Relaxed structures: SnSe2

In SnSe2, a fraction x of the Sn atoms was replaced by Zr. Every composition used one cell of 12 atoms with 4 of these sites, and the atoms and the lattice relaxed.

SnSe2 (R-3m), relaxed in r2SCAN+D3(BJ)-ATM (our DFT code):
{"group": "R-3m", "cell": {"a": 3.827, "c": 19.152}, "sites": [["Se", "6c", 0, 0, 0.2513], ["Sn", "3a", 0, 0, 0]]}

ZrSn3Se8 (R-3m), relaxed in r2SCAN+D3(BJ) (our DFT code):
{"group": "R-3m", "cell": {"a": 7.648, "c": 18.921}, "sites": [["Se", "6c", 0, 0, 0.2511], ["Se", "18h", 0.0008, 0.5004, 0.7503], ["Sn", "9e", 0, 0.5, 0], ["Zr", "3a", 0, 0, 0]]}

ZrSn3Se8 (R-3m), relaxed in rVV10 (our DFT code):
{"group": "R-3m", "cell": {"a": 7.858, "c": 18.284}, "sites": [["Se", "6c", 0, 0, 0.2456], ["Se", "18h", 0.0065, 0.5032, 0.7545], ["Sn", "9e", 0, 0.5, 0], ["Zr", "3a", 0, 0, 0]]}

ZrSn3Se8 (R-3m), relaxed in HSE06+D3(BJ) (our DFT code):
{"group": "R-3m", "cell": {"a": 7.547, "c": 18.225}, "sites": [["Se", "6c", 0, 0, 0.2486], ["Se", "18h", 0.0005, 0.5003, 0.7534], ["Sn", "9e", 0, 0.5, 0], ["Zr", "3a", 0, 0, 0]]}

ZrSnSe4 (P2/m), relaxed in r2SCAN+D3(BJ) (our DFT code):
{"group": "P2/m", "cell": {"a": 6.66, "b": 3.795, "c": 6.683, "beta": 110.09}, "sites": [["Se", "2m", 0.2517, 0, 0.7456], ["Se", "2n", 0.25, 0.5, 0.2491], ["Sn", "1a", 0, 0, 0], ["Zr", "1f", 0, 0.5, 0.5]]}

ZrSnSe4 (P2/m), relaxed in rVV10 (our DFT code):
{"group": "P2/m", "cell": {"a": 6.599, "b": 3.849, "c": 6.889, "beta": 111.64}, "sites": [["Se", "2m", 0.2602, 0, 0.7487], ["Se", "2n", 0.2601, 0.5, 0.2653], ["Sn", "1a", 0, 0, 0], ["Zr", "1f", 0, 0.5, 0.5]]}

ZrSnSe4 (P2/m), relaxed in SCAN+rVV10 (VASP):
{"group": "P2/m", "cell": {"a": 6.673, "b": 3.801, "c": 6.69, "beta": 109.89}, "sites": [["Se", "2m", 0.2514, 0, 0.7438], ["Se", "2n", 0.2495, 0.5, 0.2485], ["Sn", "1a", 0, 0, 0], ["Zr", "1f", 0, 0.5, 0.5]]}

ZrSnSe4 (P2/m), relaxed in r2SCAN+D3(BJ)-ATM (our DFT code):
{"group": "P2/m", "cell": {"a": 6.69, "b": 3.796, "c": 6.695, "beta": 109.83}, "sites": [["Se", "2m", 0.2501, 0, 0.7444], ["Se", "2n", 0.2483, 0.5, 0.2476], ["Sn", "1a", 0, 0, 0], ["Zr", "1f", 0, 0.5, 0.5]]}

ZrSnSe4 (P2/m), relaxed in HSE06+D3(BJ) (our DFT code):
{"group": "P2/m", "cell": {"a": 6.452, "b": 3.746, "c": 6.566, "beta": 110.15}, "sites": [["Se", "2m", 0.2615, 0, 0.7466], ["Se", "2n", 0.258, 0.5, 0.2486], ["Sn", "1a", 0, 0, 0], ["Zr", "1f", 0, 0.5, 0.5]]}

ZrSnSe4 (P2/m), relaxed in vdW-DF-cx (SIESTA):
{"group": "P2/m", "cell": {"a": 6.617, "b": 3.801, "c": 6.761, "beta": 110.86}, "sites": [["Se", "2m", 0.2584, 0, 0.7472], ["Se", "2n", 0.2592, 0.5, 0.2632], ["Sn", "1a", 0, 0, 0], ["Zr", "1f", 0, 0.5, 0.5]]}

Zr3SnSe8 (R-3m), relaxed in rVV10 (our DFT code):
{"group": "R-3m", "cell": {"a": 7.744, "c": 18.722}, "sites": [["Se", "6c", 0, 0, 0.2489], ["Se", "18h", 0.0076, 0.5038, 0.2479], ["Sn", "3a", 0, 0, 0], ["Zr", "9e", 0, 0.5, 0]]}

Zr3SnSe8 (R-3m), relaxed in HSE06+D3(BJ) (our DFT code):
{"group": "R-3m", "cell": {"a": 7.5, "c": 18.219}, "sites": [["Se", "6c", 0, 0, 0.2475], ["Se", "18h", 0.002, 0.501, 0.2466], ["Sn", "3a", 0, 0, 0], ["Zr", "9e", 0, 0.5, 0]]}

ZrSe2 (R-3m), relaxed in vdW-DF-cx (SIESTA):
{"group": "R-3m", "cell": {"a": 3.772, "c": 19.131}, "sites": [["Se", "6c", 0, 0, 0.2501], ["Zr", "3a", 0, 0, 0]]}
